Relaxed structures: Ga3AlN2P2

Films of Ga3AlN2P2 with (010) faces were cut to different thicknesses. Each has the bulk's composition, and bare surfaces. Indices refer to the conventional cell of the ordered crystal (Cm). The in-plane lattice was held at the bulk's, and all atoms relaxed.

Ga3AlN2P2 (Cm), relaxed in r2SCAN:
{"group": "Cm", "cell": {"a": 11.602, "b": 3.517, "c": 6.102, "beta": 100.48}, "sites": [["Al", "2a", 0.2373, 0, 0.7911], ["Ga", "2a", 0.0194, 0, 0.0379], ["Ga", "2a", 0.2612, 0.5, 0.2241], ["Ga", "2a", 0.481, 0, 0.458], ["N", "2a", 0.1949, 0, 0.0738], ["N", "2a", 0.4338, 0.5, 0.2948], ["P", "2a", 0.1827, 0.5, 0.55], ["P", "2a", 0.4398, 0, 0.8202]]}

The (010) surface of Ga3AlN2P2 (Cm), 3.5 Å film, relaxed in r2SCAN:
16
Lattice="6.1017 -0.0046 0 -2.102 11.4099 0 0 0 14.7537" pbc="T T F"
P 1.135 1.08 5.793
P 1.112 9.134 5.877
Ga 0.869 11.339 6.554
Ga 2.897 8.272 7.039
Ga 3.785 11.239 7.148
Al 0.716 2.901 7.188
N 5.243 3.773 7.152
N 3.242 6.438 7.201
N 4.293 0.733 7.553
Ga 4.836 5.534 7.606
Al -0.335 8.605 7.566
N 4.192 9.478 7.602
Ga 3.948 2.567 7.714
Ga 1.92 5.634 8.2
P 2.163 3.429 8.877
P 0.084 6.785 8.961

The (010) surface of Ga3AlN2P2 (Cm), 3.5 Å film, relaxed in PBEsol:
16
Lattice="6.104 0 0 -2.0942 11.3841 0 0 0 14.7537" pbc="T T F"
P 1.139 1.083 5.783
P 1.125 9.115 5.854
Ga 0.871 11.309 6.57
Ga 2.898 8.259 7.047
Ga 3.797 11.223 7.141
Al 0.725 2.89 7.203
N 5.247 3.771 7.151
N 3.246 6.424 7.19
N 4.293 0.732 7.563
Ga 4.844 5.531 7.613
Al -0.323 8.582 7.551
N 4.2 9.463 7.603
Ga 3.945 2.567 7.707
Ga 1.918 5.617 8.184
P 2.172 3.423 8.899
P 0.092 6.775 8.971

The (010) surface of Ga3AlN2P2 (Cm), 5.3 Å film, relaxed in r2SCAN:
24
Lattice="6.1017 -0.0046 0 -2.102 11.4099 0 0 0 16.5074" pbc="T T F"
P 0.88 0.614 6.135
P 1.106 9.299 6.146
Al 0.535 2.817 6.65
N 5.026 3.598 6.649
N 3.274 6.506 6.635
Ga 4.796 5.446 6.74
Ga 3.053 0.07 6.79
Ga 3.112 8.364 6.819
N 4.163 0.782 8.254
Ga 4.185 2.788 8.254
P 2.045 3.617 8.254
Ga 2.322 5.917 8.254
P 0.123 6.553 8.254
Al -0.1 8.856 8.254
N 4.139 9.312 8.254
Ga 3.914 11.336 8.254
Ga 3.053 0.07 9.718
Ga 3.112 8.364 9.688
Ga 4.796 5.446 9.767
Al 0.535 2.817 9.858
N 5.026 3.598 9.859
N 3.274 6.506 9.873
P 0.88 0.614 10.372
P 1.106 9.299 10.361

The (010) surface of Ga3AlN2P2 (Cm), 5.3 Å film, relaxed in PBEsol:
24
Lattice="6.104 0 0 -2.0942 11.3841 0 0 0 16.5074" pbc="T T F"
P 0.876 0.592 6.128
P 1.103 9.277 6.135
N 5.025 3.589 6.637
N 3.277 6.493 6.619
Al 0.541 2.8 6.66
Ga 4.806 5.439 6.748
Ga 3.052 0.072 6.799
Ga 3.113 8.352 6.826
N 4.172 0.787 8.254
Ga 4.2 2.787 8.254
P 2.057 3.615 8.254
Ga 2.339 5.916 8.254
P 0.134 6.552 8.254
Al -0.09 8.863 8.254
N 4.141 9.305 8.254
Ga 3.93 11.323 8.254
Ga 3.052 0.072 9.708
Ga 3.113 8.352 9.682
Al 0.541 2.8 9.848
Ga 4.806 5.439 9.759
N 5.025 3.589 9.87
N 3.277 6.493 9.888
P 0.876 0.592 10.379
P 1.103 9.277 10.372

The (010) surface of Ga3AlN2P2 (Cm), 7.0 Å film, relaxed in r2SCAN:
32
Lattice="6.1017 -0.0046 0 -2.102 11.4099 0 0 0 18.2611" pbc="T T F"
P 0.936 0.649 6.035
P 1.052 9.307 6.082
Al 0.594 2.808 6.719
N 5.079 3.579 6.753
N 3.227 6.489 6.776
Ga 3.039 0.064 6.851
Ga 4.744 5.407 6.866
Ga 2.968 8.338 6.903
Al -0.241 8.782 8.039
Ga 3.901 11.3 8.056
N 4.211 0.767 8.219
N 4.046 9.288 8.214
Ga 4.262 2.764 8.291
P 2.096 3.603 8.289
Ga 2.259 5.889 8.31
P 0.027 6.497 8.309
Ga 3.31 0.184 9.951
P 1.078 0.792 9.952
N 5.097 3.583 10.047
N 3.16 6.472 10.042
Ga 3.211 8.469 9.97
P 1.045 9.308 9.972
Al 0.81 3.077 10.222
Ga 4.952 5.595 10.205
Ga 4.019 2.633 11.358
Ga 1.988 5.769 11.411
Ga 3.693 11.112 11.396
N 4.278 0.785 11.485
Al -0.457 8.513 11.542
N 4.028 9.284 11.508
P 2.103 3.602 12.179
P -0.115 6.353 12.226

The (010) surface of Ga3AlN2P2 (Cm), 7.0 Å film, relaxed in PBEsol:
32
Lattice="6.104 0 0 -2.0942 11.3841 0 0 0 18.2611" pbc="T T F"
P 0.935 0.624 6.034
P 1.054 9.296 6.065
Al 0.597 2.785 6.74
N 5.076 3.567 6.749
N 3.231 6.476 6.758
Ga 3.035 0.068 6.878
Ga 4.754 5.398 6.875
Ga 2.965 8.325 6.909
Al -0.233 8.78 8.029
Ga 3.913 11.282 8.064
N 4.22 0.772 8.232
N 4.048 9.277 8.215
Ga 4.275 2.764 8.304
P 2.104 3.594 8.3
Ga 2.271 5.882 8.302
P 0.037 6.493 8.311
Ga 3.318 0.19 9.959
P 1.084 0.801 9.951
N 5.095 3.585 10.046
N 3.173 6.464 10.029
Ga 3.228 8.456 9.957
P 1.057 9.286 9.961
Al 0.814 3.088 10.232
Ga 4.96 5.59 10.197
Ga 4.012 2.633 11.352
Ga 1.988 5.76 11.383
Ga 3.707 11.09 11.386
N 4.278 0.784 11.504
Al -0.45 8.477 11.521
N 4.029 9.259 11.512
P 2.101 3.604 12.196
P -0.112 6.316 12.227

The (010) surface of Ga3AlN2P2 (Cm), 8.8 Å film, relaxed in r2SCAN:
40
Lattice="6.1017 -0.0046 0 -2.102 11.4099 0 0 0 20.0148" pbc="T T F"
P 0.892 0.593 6.081
P 1.093 9.332 6.11
Al 0.521 2.774 6.67
N 5.013 3.548 6.741
Ga 4.72 5.384 6.798
N 3.224 6.486 6.771
Ga 3.01 0.062 6.916
Ga 2.995 8.328 6.942
Al -0.193 8.792 8.082
Ga 3.874 11.277 8.12
P 2.05 3.611 8.182
P 0.057 6.495 8.183
N 4.175 0.774 8.306
Ga 4.194 2.765 8.318
Ga 2.276 5.902 8.346
N 4.08 9.269 8.285
Ga 3.308 0.197 10.007
P 0.983 0.702 10.007
Al 0.708 3.013 10.007
N 5.008 3.543 10.007
Ga 4.966 5.578 10.007
N 3.209 6.489 10.007
Ga 3.322 8.502 10.007
P 1.085 9.309 10.007
N 4.175 0.774 11.708
Ga 4.194 2.765 11.697
Ga 2.276 5.902 11.669
N 4.08 9.269 11.73
P 2.05 3.611 11.833
P 0.057 6.495 11.832
Al -0.193 8.792 11.933
Ga 3.874 11.277 11.895
Ga 3.01 0.062 13.098
Ga 2.995 8.328 13.072
Ga 4.72 5.384 13.217
N 3.224 6.486 13.244
Al 0.521 2.774 13.344
N 5.013 3.548 13.274
P 0.892 0.593 13.934
P 1.093 9.332 13.905

The (010) surface of Ga3AlN2P2 (Cm), 8.8 Å film, relaxed in PBEsol:
40
Lattice="6.104 0 0 -2.0942 11.3841 0 0 0 20.0148" pbc="T T F"
P 0.892 0.568 6.077
P 1.092 9.315 6.101
Al 0.524 2.753 6.686
N 5.009 3.536 6.734
Ga 4.727 5.374 6.811
N 3.224 6.471 6.761
Ga 3.006 0.063 6.941
Ga 2.99 8.314 6.955
Al -0.189 8.789 8.08
Ga 3.887 11.259 8.124
P 2.061 3.606 8.183
P 0.066 6.489 8.186
N 4.186 0.778 8.314
Ga 4.206 2.763 8.324
Ga 2.288 5.898 8.35
N 4.08 9.259 8.29
Ga 3.317 0.199 10.007
P 0.994 0.703 10.007
Al 0.713 3.016 10.007
N 5.009 3.546 10.007
Ga 4.975 5.572 10.007
N 3.22 6.481 10.007
Ga 3.334 8.487 10.007
P 1.094 9.284 10.007
N 4.186 0.778 11.701
Ga 4.206 2.763 11.69
Ga 2.288 5.898 11.665
N 4.08 9.259 11.724
P 2.061 3.606 11.831
P 0.066 6.489 11.829
Al -0.189 8.789 11.934
Ga 3.887 11.259 11.891
Ga 3.006 0.063 13.074
Ga 2.99 8.314 13.059
Ga 4.727 5.374 13.204
Al 0.524 2.753 13.329
N 5.009 3.536 13.281
N 3.224 6.471 13.254
P 0.892 0.568 13.938
P 1.092 9.315 13.914
